CuZnFe4O8 (R3m)

The starting structure is Materials Project mp-1215656.

Method
VASP relaxed the atoms and the lattice in PBE+U, with PBE PAW potentials (O, Fe_pv, Cu, Zn), a 520 eV cutoff, Gaussian smearing of 0.05 eV, U = 5.3 eV on Fe d and 5×5×5 k-points along the computed cell's own vectors. r2SCAN was run once at that geometry, with no U, from the same starting spins. The spins are collinear and spin–orbit coupling is left out, so no moment has an orbital part. An atom's moment is the part within a sphere round it, so the atoms' moments needn't add up to the cell's. In a test, such moments on V to Ni lay typically 0.2 to 0.4 μB from measured ordered moments. In a test, a search of spin orders like the one below ended with antiparallel spins for three in four known antiferromagnets, and with parallel ones for seven in eight ferromagnets.

Computing times, on virtual CPUs of a shared Intel Xeon server
Method | k-points | Work | Runs | Total CPU time
PBE+U (VASP) | 5×5×5 | 1 cell of 14 atoms, relaxed | 7 | 73 min
r2SCAN (VASP) | 5×5×5 | 1 cell of 14 atoms, fixed geometry | 1 | 18 min
A total includes any relaxation, mostly from another method's geometry, and further runs for band edges, spin states, other properties or references, whose cells and meshes can differ.

In a metal, r2SCAN tends to overstate moments. The PBE+U formation energy is against the pure elements, each relaxed by the same method but with no U on Fe. It includes the fitted corrections of Wang et al. (2021) that the Materials Project uses: −0.687 eV for each O and −2.256 eV for each Fe. In a test on known compounds, such values lay typically 0.05 eV per atom from measured enthalpies, and over 0.18 in one case of ten. It doesn't show whether the crystal is stable against other compounds.

Structure
The crystal is trigonal, R3m (No. 160, hexagonal axes), with a = 6.033 Å, c = 14.628 Å. These and the sites are of the conventional cell, and the computed one has 14 atoms.

Element | Site | Position | Spin moment in PBE+U (μB) | Spin moment in r2SCAN (μB)
O | 3a | 0, 0, 0.1337 | 0.27 | 0.34
O | 9b | 0.3101, 0.1551, 0.2850 | 0.27 | 0.33
O | 3a | 0, 0, 0.6192 | 0.11 | 0.12
O | 9b | 0.0131, 0.5065, 0.1305 | 0.07 | 0.08
Fe | 9b | 0.1649, 0.3297, 0.2088 | 4.27 | 4.07
Fe | 3a | 0, 0, 0.7528 | −4.16 | −3.90
Cu | 3a | 0, 0, 0.3743 | 0.58 | 0.64
Zn | 3a | 0, 0, 0.9972 | 0.05 | 0.06

Results
Net spin moment of the 14-atom cell: PBE+U gives 11.00 μB, r2SCAN gives 11.00 μB
Formation energy: PBE+U gives −1.578 eV/atom
Volume: PBE+U gives 10.98 Å³ per atom

In PBE+U the state given has antiparallel spins that don't cancel, and no gap or one of under 0.1 eV. Its spins started with sizes of 5 μB on Fe and 1 μB on Cu. The crystal was first relaxed from a start with parallel spins, and two other patterns of signs were then tried at that geometry. The lower lay 94 meV per atom of Cu or Fe below the first state, so it was relaxed in its turn and is the one given. The first had parallel spins, with a net moment of 21.00 μB for this cell. An order that wasn't tried may lie lower. The relaxation kept the symmetry of the atoms and their starting spins. Any distortions of under 0.02 Å were then averaged out.